Orthorhombic ScPd4Au from first principles

The starting structure is a calculated one from the Alexandria database (agm005737686).

How was it computed?
VASP relaxed the cell in r2SCAN, with PBE PAW potentials (Sc_sv, Pd, Au), a 450 eV cutoff, Gaussian smearing of 0.1 eV. A copy was also relaxed with PBEsol (Quantum ESPRESSO) and the machine-learned potential PET-OMAD-S.

Computing times, on virtual CPUs of a shared Intel Xeon server
Method | k-points | One run
r2SCAN (VASP) | 9×9×9 | not given
r2SCAN (GPAW) | 9×9×9 | 8.6 min on 8 CPUs
PBEsol (Quantum ESPRESSO) | 9×9×9 | not given
MVS (VASP) | 9×9×9 | not given
PET-OMAD-S | n/a | under 1 s on 1 CPU
PBEsol+DMFT (w2dynamics) | 10×8×10 | not given
One run is the wall time to compute the 6-atom cell from scratch, at fixed geometry with those k-points, plus any analysis of its bands, orbitals and charges, which differs between methods. DMFT's k-points and times are for primitive cells, which can have fewer atoms, and one run covers its bands and all the iterations of its loop.

The density of states is a broadened average over interpolated bands, and can be 20% or more from the value at the Fermi level itself.

Where are the atoms?
The crystal is orthorhombic, Cmmm (No. 65), with a = 4.053 Å, b = 11.604 Å, c = 4.067 Å. Its sites are Sc 2a (0, 0, 0); Pd 4i (0, 0.3353, 0), 4j (0, 0.1681, 1/2); Au 2c (0, 1/2, 1/2).

What does the calculation predict?
Property | r2SCAN | PBEsol | PET-OMAD-S
Formation energy (eV/atom) | −0.625 | −0.606 | −0.602
Volume per atom (Å³) | 15.94 | 15.49 | 15.45
Bulk modulus (GPa) | n/a | n/a | 162
Density of states at E_F (states/eV per atom) | 0.34 | 0.39 | n/a

It has no band gap in r2SCAN, and the states at the Fermi level are mainly Pd d. Dynamical mean-field theory (PBEsol+DMFT in w2dynamics; U = 5.1 eV and J = 0.7 eV on Pd d) describes the paramagnet at 600 K. Such results depend on U and J. The paramagnet is a Fermi liquid. It has a mass enhancement of 1.0 and no large unscreened d moment.

What is known of its stability?
At 0 K, PET-OMAD-S finds no imaginary vibration in a supercell of 48 atoms.